Relaxed structures: TiMo2Se2Te4

In TiMo2Se2Te4, one Te atom in 16 (site 2 of 4) was replaced by Br, Sb or Bi. All runs used one cell of 36 atoms, in which the atoms and the lattice relaxed.

TiMo2Se2Te4 (P3m1), relaxed in SCAN+rVV10 (VASP):
{"group": "P3m1", "cell": {"a": 3.495, "c": 21.252}, "sites": [["Mo", "1a", 0, 0, 0.6517], ["Mo", "1b", "1/3", "2/3", 0.3167], ["Se", "1b", "1/3", "2/3", 0.0759], ["Se", "1b", "1/3", "2/3", 0.9256], ["Te", "1a", 0, 0, 0.2318], ["Te", "1a", 0, 0, 0.4015], ["Te", "1b", "1/3", "2/3", 0.5668], ["Te", "1b", "1/3", "2/3", 0.7366], ["Ti", "1a", 0, 0, 0.0008]]}

Br substituting for Te (site 2 of 4) in TiMo2Se2Te4 (P3m1), 1 in 16, spin-polarized, relaxed in r2SCAN+rVV10 (our DFT code):
{"group": "P3m1", "cell": {"a": 7.029, "c": 20.959}, "sites": [["Br", "1b", "1/3", "2/3", 0.2343], ["Mo", "1a", 0, 0, 0.3143], ["Mo", "1b", "1/3", "2/3", 0.6529], ["Mo", "3d", 0.0003, 0.5002, 0.3134], ["Mo", "3d", 0.3333, 0.1666, 0.6529], ["Se", "1a", 0, 0, 0.0777], ["Se", "1a", 0, 0, 0.9264], ["Se", "3d", 0.0003, 0.5001, 0.9263], ["Se", "3d", 0.0007, 0.5003, 0.0782], ["Te", "1a", 0, 0, 0.5669], ["Te", "1a", 0, 0, 0.7392], ["Te", "1b", "1/3", "2/3", 0.4008], ["Te", "3d", 0, 0.5, 0.567], ["Te", "3d", 0.3324, 0.1662, 0.2271], ["Te", "3d", 0.3363, 0.1681, 0.3996], ["Te", "3d", 0.5, 0.0001, 0.7392], ["Ti", "1b", "1/3", "2/3", 0.0017], ["Ti", "3d", 0.3342, 0.1671, 0.0015]]}

Br substituting for Te (site 2 of 4) in TiMo2Se2Te4 (P3m1), 1 in 16, spin-polarized, relaxed in rVV10 (our DFT code):
{"group": "P3m1", "cell": {"a": 7.13, "c": 20.913}, "sites": [["Br", "1b", "1/3", "2/3", 0.2318], ["Mo", "1a", 0, 0, 0.314], ["Mo", "1b", "1/3", "2/3", 0.6546], ["Mo", "3d", 0.0024, 0.5012, 0.313], ["Mo", "3d", 0.3332, 0.1666, 0.6545], ["Se", "1a", 0, 0, 0.0779], ["Se", "1a", 0, 0, 0.9241], ["Se", "3d", 0.001, 0.5005, 0.0782], ["Se", "3d", 0.5, 0.0001, 0.9239], ["Te", "1a", 0, 0, 0.5668], ["Te", "1a", 0, 0, 0.7427], ["Te", "1b", "1/3", "2/3", 0.4024], ["Te", "3d", 0.0001, 0.5, 0.567], ["Te", "3d", 0.3325, 0.1663, 0.2248], ["Te", "3d", 0.3365, 0.1683, 0.4009], ["Te", "3d", 0.5, 0.0001, 0.7427], ["Ti", "1b", "1/3", "2/3", 0], ["Ti", "3d", 0.3341, 0.167, 0.0001]]}

Br substituting for Te (site 2 of 4) in TiMo2Se2Te4 (P3m1), 1 in 16, spin-polarized, relaxed in SCAN+rVV10 (VASP):
{"group": "P3m1", "cell": {"a": 6.98, "c": 21.026}, "sites": [["Br", "1b", "1/3", "2/3", 0.2331], ["Mo", "1a", 0, 0, 0.3138], ["Mo", "1b", "1/3", "2/3", 0.6522], ["Mo", "3d", 0.0016, 0.5008, 0.313], ["Mo", "3d", 0.3333, 0.1666, 0.6521], ["Se", "1a", 0, 0, 0.0788], ["Se", "1a", 0, 0, 0.928], ["Se", "3d", 0.0008, 0.5004, 0.9275], ["Se", "3d", 0.0009, 0.5005, 0.0794], ["Te", "1a", 0, 0, 0.5665], ["Te", "1a", 0, 0, 0.7382], ["Te", "1b", "1/3", "2/3", 0.4002], ["Te", "3d", 0, 0.5, 0.5666], ["Te", "3d", 0.3324, 0.1662, 0.2269], ["Te", "3d", 0.3368, 0.1684, 0.3988], ["Te", "3d", 0.5, 0.0001, 0.7382], ["Ti", "1b", "1/3", "2/3", 0.003], ["Ti", "3d", 0.3351, 0.1676, 0.0028]]}

Sb substituting for Te (site 2 of 4) in TiMo2Se2Te4 (P3m1), 1 in 16, spin-polarized, relaxed in r2SCAN+rVV10 (our DFT code):
{"group": "P3m1", "cell": {"a": 7.03, "c": 21.161}, "sites": [["Mo", "1a", 0, 0, 0.3165], ["Mo", "1b", "1/3", "2/3", 0.653], ["Mo", "3d", 0.0116, 0.5058, 0.3171], ["Mo", "3d", 0.3331, 0.1666, 0.653], ["Sb", "1b", "1/3", "2/3", 0.2246], ["Se", "1a", 0, 0, 0.076], ["Se", "1a", 0, 0, 0.9252], ["Se", "3d", 0.0011, 0.5005, 0.0747], ["Se", "3d", 0.5008, 0.0015, 0.9243], ["Te", "1a", 0, 0, 0.5677], ["Te", "1a", 0, 0, 0.7384], ["Te", "1b", "1/3", "2/3", 0.405], ["Te", "3d", 0, 0.5, 0.7383], ["Te", "3d", 0.3336, 0.1668, 0.2318], ["Te", "3d", 0.3339, 0.167, 0.4014], ["Te", "3d", 0.5001, 0.0002, 0.5678], ["Ti", "1b", "1/3", "2/3", 0.9958], ["Ti", "3d", 0.3334, 0.1667, 0.0008]]}

Sb substituting for Te (site 2 of 4) in TiMo2Se2Te4 (P3m1), 1 in 16, spin-polarized, relaxed in rVV10 (our DFT code) (doubtful):
{"group": "P3m1", "cell": {"a": 7.153, "c": 20.838}, "sites": [["Mo", "1a", 0, 0, 0.3141], ["Mo", "1b", "1/3", "2/3", 0.6558], ["Mo", "3d", 0.0039, 0.5019, 0.3144], ["Mo", "3d", 0.3333, 0.1667, 0.6558], ["Sb", "1b", "1/3", "2/3", 0.2223], ["Se", "1a", 0, 0, 0.0772], ["Se", "1a", 0, 0, 0.9231], ["Se", "3d", 0.0022, 0.5011, 0.0763], ["Se", "3d", 0.5008, 0.0016, 0.9222], ["Te", "1a", 0, 0, 0.5678], ["Te", "1a", 0, 0, 0.7437], ["Te", "1b", "1/3", "2/3", 0.403], ["Te", "3d", 0.0001, 0.5, 0.7436], ["Te", "3d", 0.3336, 0.1668, 0.2269], ["Te", "3d", 0.3338, 0.1669, 0.4023], ["Te", "3d", 0.5, 0, 0.5678], ["Ti", "1b", "1/3", "2/3", 0.9957], ["Ti", "3d", 0.3335, 0.1667, 0.9996]]}

Sb substituting for Te (site 2 of 4) in TiMo2Se2Te4 (P3m1), 1 in 16, spin-polarized, relaxed in SCAN+rVV10 (VASP):
{"group": "P3m1", "cell": {"a": 6.97, "c": 21.31}, "sites": [["Mo", "1a", 0, 0, 0.3169], ["Mo", "1b", "1/3", "2/3", 0.6536], ["Mo", "3d", 0.0118, 0.5059, 0.3176], ["Mo", "3d", 0.333, 0.1665, 0.6537], ["Sb", "1b", "1/3", "2/3", 0.2249], ["Se", "1a", 0, 0, 0.0742], ["Se", "1a", 0, 0, 0.924], ["Se", "3d", 0.0003, 0.5002, 0.0737], ["Se", "3d", 0.5002, 0.0005, 0.9237], ["Te", "1a", 0, 0, 0.5688], ["Te", "1a", 0, 0, 0.7385], ["Te", "1b", "1/3", "2/3", 0.4051], ["Te", "3d", 0, 0.5, 0.7384], ["Te", "3d", 0.3338, 0.1669, 0.2326], ["Te", "3d", 0.3343, 0.1672, 0.4012], ["Te", "3d", 0.5001, 0.0002, 0.5689], ["Ti", "1b", "1/3", "2/3", 0.9974], ["Ti", "3d", 0.3334, 0.1667, 0.999]]}

Bi substituting for Te (site 2 of 4) in TiMo2Se2Te4 (P3m1), 1 in 16, spin-polarized, relaxed in r2SCAN+rVV10 (our DFT code):
{"group": "P3m1", "cell": {"a": 7.027, "c": 21.238}, "sites": [["Bi", "1b", "1/3", "2/3", 0.2189], ["Mo", "1a", 0, 0, 0.3176], ["Mo", "1b", "1/3", "2/3", 0.6532], ["Mo", "3d", 0.0102, 0.5051, 0.3184], ["Mo", "3d", 0.3332, 0.1666, 0.6532], ["Se", "1a", 0, 0, 0.0748], ["Se", "1a", 0, 0, 0.9245], ["Se", "3d", 0.0005, 0.5002, 0.0739], ["Se", "3d", 0.5005, 0.001, 0.9239], ["Te", "1a", 0, 0, 0.5682], ["Te", "1a", 0, 0, 0.7383], ["Te", "1b", "1/3", "2/3", 0.4052], ["Te", "3d", 0.0001, 0.5, 0.7382], ["Te", "3d", 0.3326, 0.1663, 0.2332], ["Te", "3d", 0.3349, 0.1674, 0.4023], ["Te", "3d", 0.5001, 0.0002, 0.5682], ["Ti", "1b", "1/3", "2/3", 0.9967], ["Ti", "3d", 0.3329, 0.1665, 0.9994]]}

Bi substituting for Te (site 2 of 4) in TiMo2Se2Te4 (P3m1), 1 in 16, spin-polarized, relaxed in rVV10 (our DFT code):
{"group": "P3m1", "cell": {"a": 7.146, "c": 20.984}, "sites": [["Bi", "1b", "1/3", "2/3", 0.2152], ["Mo", "1a", 0, 0, 0.3163], ["Mo", "1b", "1/3", "2/3", 0.6557], ["Mo", "3d", 0.0063, 0.5032, 0.3168], ["Mo", "3d", 0.3333, 0.1666, 0.6556], ["Se", "1a", 0, 0, 0.0764], ["Se", "1a", 0, 0, 0.9226], ["Se", "3d", 0.0011, 0.5006, 0.0746], ["Se", "3d", 0.501, 0.0021, 0.9213], ["Te", "1a", 0, 0, 0.5682], ["Te", "1a", 0, 0, 0.743], ["Te", "1b", "1/3", "2/3", 0.4046], ["Te", "3d", 0.0001, 0.5, 0.5682], ["Te", "3d", 0.3322, 0.1661, 0.2295], ["Te", "3d", 0.335, 0.1675, 0.4035], ["Te", "3d", 0.5, 0, 0.7429], ["Ti", "1b", "1/3", "2/3", 0.9927], ["Ti", "3d", 0.333, 0.1665, 0.9992]]}
